Relaxed structures from a DFT study of interstitial Al in GeSe2 (I-42d)

They can include metastable forms and reference structures, such as a clean host or a free molecule. Learned potentials proposed many of the starting structures, and made any amorphous part.

A periodic cell (AlGe16Se32, charge +2, net moment 1 μB), relaxed in DD-RSH-CAM:
49
Lattice="-11.5864 0 0 0 -11.5864 0 -5.7932 -5.7932 9.6418" pbc="T T T"
Ge -5.859 -11.532 0.102
Se -1.403 -7.275 1.139
Se -4.351 -10.128 1.21
Se -10.102 -4.364 1.191
Se -7.241 -1.493 1.194
Se -10.264 -10.261 1.27
Se -7.138 -7.142 1.304
Se -1.456 -1.456 1.333
Se -4.358 -4.337 1.368
Ge -11.663 -8.705 2.412
Ge -5.763 -8.683 2.457
Ge -11.535 -3.079 2.466
Ge -5.807 -2.76 2.553
Se -10.146 -7.261 3.499
Se -10.19 -13.076 3.595
Se -7.249 -10.116 3.587
Se -13.081 -4.412 3.621
Se -4.267 -12.999 3.677
Se -13.05 -10.145 3.672
Se -4.331 -7.311 3.707
Se -7.199 -4.252 3.702
Ge -8.732 -8.673 4.721
Ge -14.435 -14.503 4.867
Ge -8.706 -14.414 4.851
Ge -14.502 -8.765 4.906
Se -10.236 -10.095 5.859
Se -7.27 -7.217 5.902
Se -12.959 -13.052 5.973
Se -10.139 -4.317 6.01
Se -4.318 -4.349 6.029
Se -7.313 -12.926 6.059
Se -4.296 -10.247 6.133
Se -13.087 -7.289 6.086
Ge -8.825 -11.457 7.135
Ge -8.637 -5.754 7.099
Ge -14.513 -5.815 7.24
Ge -14.392 -11.692 7.269
Se -7.366 -9.953 8.28
Se -10.235 -7.18 8.313
Se -13.024 -15.976 8.421
Se -7.323 -15.942 8.443
Se -12.966 -10.156 8.404
Se -15.98 -7.25 8.426
Se -10.048 -12.961 8.465
Se -15.6 -13.206 8.569
Ge -17.232 -11.717 9.533
Ge -11.572 -11.6 9.589
Al -8.777 -8.638 9.625
Ge -5.835 -5.786 9.555
